ZnMnTe2 (Pmmm)

ZnMnTe2 was derived from CdMnTe2 (P4/mmm) by replacing Cd by Zn.

PBEsol: plane-wave DFT (GPAW), gave the structure
PET-OMat-S: machine-learned potential, relaxed for itself
LAK: meta-GGA DFT (VASP), at the PBEsol geometry

Computing times, on virtual CPUs of a shared server
Method | k-points | One run
PBEsol (GPAW) | 9×6×6 | 3 min on 8 CPUs
LAK (VASP) | 9×6×6 | not given
PET-OMat-S | n/a | under 1 s on 1 CPU
One run is the wall time to compute the 8-atom cell from scratch, at fixed geometry with those k-points, plus any analysis of its bands, orbitals and charges, which differs between methods.

To within 0.02 Å, the relaxed crystal has the higher symmetry P4/mmm. In a test of crystals so near a higher symmetry, about one in twenty had stopped over 1 meV per atom short of its minimum. The density of states is a broadened average over interpolated bands, and can be 20% or more from the value at the Fermi level itself. The formation energy's elemental references include antiferromagnetic fcc Mn. Bulk ZnMnTe2 was computed with one antiparallel order, which can lower its symmetry. At its relaxed geometry under PBEsol, the parallel order ends within 15 meV per magnetic atom, so the true order is left open.

data_ZnMnTe2
_symmetry_space_group_name_H-M 'Pmmm'
_symmetry_Int_Tables_number 47
_cell_length_a 3.967
_cell_length_b 3.987
_cell_length_c 5.676
_cell_angle_alpha 90
_cell_angle_beta 90
_cell_angle_gamma 90
loop_
_atom_site_label
_atom_site_fract_x
_atom_site_fract_y
_atom_site_fract_z
Mn1 0.5 0.5 0.5
Zn1 0 0 0
Te1 0 0 0.5
Te2 0.5 0.5 0

Property | Method and value
Formation energy (eV/atom) | PBEsol gives −0.054, PET-OMat-S gives −0.139
Volume per atom (Å³) | PBEsol gives 22.44, PET-OMat-S gives 24.22
Bulk modulus (GPa) | PET-OMat-S gives 52
Density of states within 0.4 eV of E_F (states/eV per atom) | PBEsol gives 0.31, LAK gives 0.19

It has no band gap in PBEsol, and the states at the Fermi level are mainly Mn d and Te p.

A sample of this composition has been made, with a cell that fits F-43m (Hatt et al., 2024).

At 0 K, PET-OMat-S finds no imaginary vibration in a supercell of 16 atoms.